Relaxed structures: Sr2Ir

The crystal structure of Sr2Ir was changed from Fm-3m to I4/mcm or C2/m. The composition was held, and the atoms and the lattice relaxed within each structure's symmetry.

Sr2Ir (Fm-3m), relaxed in r2SCAN (VASP):
{"group": "Fm-3m", "cell": {"a": 7.225}, "sites": [["Ir", "4a", 0, 0, 0], ["Sr", "8c", 0.25, 0.25, 0.25]]}

Sr2Ir (Fm-3m), relaxed in LDA (our DFT code):
{"group": "Fm-3m", "cell": {"a": 7.024}, "sites": [["Ir", "4a", 0, 0, 0], ["Sr", "8c", 0.25, 0.25, 0.25]]}

Sr2Ir (Fm-3m), relaxed in r2SCAN-L (VASP):
{"group": "Fm-3m", "cell": {"a": 7.254}, "sites": [["Ir", "4a", 0, 0, 0], ["Sr", "8c", 0.25, 0.25, 0.25]]}

Sr2Ir (Fm-3m), relaxed in r2SCAN+D3(BJ)-ATM (our DFT code):
{"group": "Fm-3m", "cell": {"a": 7.174}, "sites": [["Ir", "4a", 0, 0, 0], ["Sr", "8c", 0.25, 0.25, 0.25]]}

Sr2Ir (Fm-3m), relaxed in HSE06 (our DFT code):
{"group": "Fm-3m", "cell": {"a": 7.24}, "sites": [["Ir", "4a", 0, 0, 0], ["Sr", "8c", 0.25, 0.25, 0.25]]}

Sr2Ir (Fm-3m), relaxed in HSE12s+SOC (our DFT code):
{"group": "Fm-3m", "cell": {"a": 7.248}, "sites": [["Ir", "4a", 0, 0, 0], ["Sr", "8c", 0.25, 0.25, 0.25]]}

Sr2Ir (I4/mcm), unstable to distortion according to a learned potential, relaxed in PBEsol (VASP):
{"group": "I4/mcm", "cell": {"a": 7.338, "c": 6.411}, "sites": [["Ir", "4a", 0, 0, 0.25], ["Sr", "8h", 0.1864, 0.3136, 0.5]]}

Sr2Ir (I4/mcm), unstable to distortion according to a learned potential, relaxed in LDA (our DFT code):
{"group": "I4/mcm", "cell": {"a": 7.228, "c": 6.309}, "sites": [["Ir", "4a", 0, 0, 0.25], ["Sr", "8h", 0.1862, 0.3138, 0.5]]}

Sr2Ir (I4/mcm), unstable to distortion according to a learned potential, relaxed in r2SCAN+D3(BJ)-ATM (our DFT code):
{"group": "I4/mcm", "cell": {"a": 7.373, "c": 6.532}, "sites": [["Ir", "4a", 0, 0, 0.25], ["Sr", "8h", 0.1909, 0.3091, 0.5]]}

Sr2Ir (I4/mcm), unstable to distortion according to a learned potential, relaxed in HSE12s+SOC (our DFT code):
{"group": "I4/mcm", "cell": {"a": 7.432, "c": 6.556}, "sites": [["Ir", "4a", 0, 0, 0.25], ["Sr", "8h", 0.1898, 0.3102, 0.5]]}

Sr2Ir (C2/m), relaxed in PBEsol (VASP):
{"group": "C2/m", "cell": {"a": 11.703, "b": 4.495, "c": 8.362, "beta": 123.81}, "sites": [["Ir", "4i", 0.1199, 0.5, 0.6553], ["Sr", "4i", 0.0854, 0, 0.3733], ["Sr", "4i", 0.1897, 0.5, 0.0933]]}

Sr2Ir (C2/m), relaxed in LDA (our DFT code):
{"group": "C2/m", "cell": {"a": 11.448, "b": 4.441, "c": 8.182, "beta": 123.4}, "sites": [["Ir", "4i", 0.1224, 0.5, 0.6564], ["Sr", "4i", 0.0865, 0, 0.3733], ["Sr", "4i", 0.1888, 0.5, 0.0918]]}

Sr2Ir (C2/m), relaxed in r2SCAN-L (VASP):
{"group": "C2/m", "cell": {"a": 11.989, "b": 4.54, "c": 8.527, "beta": 124.1}, "sites": [["Ir", "4i", 0.1205, 0.5, 0.6542], ["Sr", "4i", 0.0843, 0, 0.3736], ["Sr", "4i", 0.1907, 0.5, 0.094]]}

Sr2Ir (C2/m), relaxed in r2SCAN+D3(BJ)-ATM (our DFT code):
{"group": "C2/m", "cell": {"a": 11.689, "b": 4.544, "c": 8.39, "beta": 123.31}, "sites": [["Ir", "4i", 0.1195, 0.5, 0.6531], ["Sr", "4i", 0.0858, 0, 0.3726], ["Sr", "4i", 0.192, 0.5, 0.0965]]}

Sr2Ir (C2/m), relaxed in HSE06 (our DFT code):
{"group": "C2/m", "cell": {"a": 12.074, "b": 4.507, "c": 8.64, "beta": 124.84}, "sites": [["Ir", "4i", 0.1183, 0.5, 0.653], ["Sr", "4i", 0.0826, 0, 0.3757], ["Sr", "4i", 0.1926, 0.5, 0.0974]]}

Sr2Ir (C2/m), relaxed in HSE12s+SOC (our DFT code):
{"group": "C2/m", "cell": {"a": 12.156, "b": 4.503, "c": 8.701, "beta": 125.1}, "sites": [["Ir", "4i", 0.116, 0.5, 0.6527], ["Sr", "4i", 0.0818, 0, 0.3757], ["Sr", "4i", 0.1926, 0.5, 0.098]]}
